Relaxed structures: ZnGeP2

In ZnGeP2, every Zn atom was replaced by Mg or Cd. Each began in the structure of ZnGeP2, and the atoms and the lattice relaxed within its symmetry.

CdGeP2 (I-42d), relaxed in PBE (Quantum ESPRESSO):
{"group": "I-42d", "cell": {"a": 5.804, "c": 10.976}, "sites": [["Cd", "4a", 0, 0, 0], ["Ge", "4b", 0, 0, 0.5], ["P", "8d", 0.218, 0.25, 0.625]]}

CdGeP2 (I-42d), held on the lattice of ZnGeP2, relaxed in PBE (Quantum ESPRESSO):
{"group": "I-42d", "cell": {"a": 5.496, "c": 10.834}, "sites": [["Cd", "4a", 0, 0, 0], ["Ge", "4b", 0, 0, 0.5], ["P", "8d", 0.2205, 0.25, 0.625]]}
